Relaxed structures: CaLaCd2

Films of CaLaCd2 with (110) faces were cut to different thicknesses. Each has the bulk's composition, and bare surfaces. The in-plane lattice was held at the bulk's, and all atoms relaxed.

The (110) surface of CaLaCd2 (Fm-3m), 5.4 Å film, relaxed in PBEsol (GPAW):
8
Lattice="5.3985 0 0 0 7.6346 0 0 0 15.6996" pbc="T T F"
Ca 2.699 0 6.161
Cd 0 2.229 6.52
Cd 0 5.406 6.52
La 2.699 3.817 7.013
La 0 0 8.687
Cd 2.699 1.589 9.18
Cd 2.699 6.046 9.18
Ca 0 3.817 9.539

The (110) surface of CaLaCd2 (Fm-3m), 8.1 Å film, relaxed in PBEsol (GPAW):
12
Lattice="5.3985 0 0 0 7.6346 0 0 0 18.3992" pbc="T T F"
Ca 2.699 0 6.419
Cd 0 1.96 6.614
La 2.699 3.817 6.586
Cd 0 5.675 6.614
La 0 0 9.2
Cd 2.699 1.881 9.2
Ca 0 3.817 9.2
Cd 2.699 5.754 9.2
Cd 0 1.96 11.785
La 2.699 3.817 11.813
Cd 0 5.675 11.785
Ca 2.699 0 11.98
